Computed properties of PbTi2SiO6 (P4mm)

This crystal was derived from PbTi2GeO6 (P4mm; itself made from PbTiO3 by substitution) by replacing Ge by Si.

Structure relaxed by r2SCAN in the program VASP. Also run on that structure: the hybrid HSE06 (VASP). Relaxed separately: PBEsol (VASP) and the machine-learned potential MACE-MPA-0.

Computing times, on virtual CPUs of a shared Intel Xeon server
Method | k-points | One run
r2SCAN (VASP) | 5×5×6 | not given
r2SCAN (GPAW) | 5×5×6 | 7 min on 8 CPUs
PBEsol (VASP) | 5×5×6 | not given
LAK (VASP) | 5×5×6 | not given
HSE06 (VASP) | 3×3×4 | not given
MACE-MPA-0 | n/a | under 1 s on 1 CPU
One run is the wall time to compute the 10-atom cell from scratch, at fixed geometry with those k-points, plus any analysis of its bands, orbitals and charges, which differs between methods.

A machine-learned potential finds that this structure, once disturbed, distorts and gains at least 36 meV per atom. Spin-orbit coupling is left out of the properties listed below, though the crystal holds Pb.

{"space_group": "P4mm (No. 99)", "abc_angstrom": [5.253, 5.253, 4.907], "angles": [90, 90, 90], "sites": [["O", "4d", 0.2364, 0.2364, 0.5341], ["O", "2c", 0, 0.5, 0.0507], ["Ti", "2c", 0, 0.5, 0.3985], ["Si", "1a", 0, 0, 0.6971], ["Pb", "1b", 0.5, 0.5, 0.8879]]}

Ti has 5 O at 1.71 to 1.98 Å; Si has 4 O at 1.93 Å; Pb has 8 O at 2.62 to 2.75 Å.

Property | r2SCAN | HSE06 | PBEsol | MACE-MPA-0
Band gap (eV) | 0.29 | 1.01 | 0.07 | n/a
Formation energy (eV/atom) | −2.486 | n/a | −2.362 | −2.423
Volume per atom (Å³) | 13.54 | n/a | 13.23 | 14.29
Highest TO phonon at Γ (cm⁻¹) | n/a | n/a | 830 | 795

Local-orbital PBEsol+U in the program SIESTA has no result, as it relaxes the parent to another structure.

At 0 K, PBEsol finds it unstable, with imaginary vibration at the zone centre (down to 71i cm⁻¹).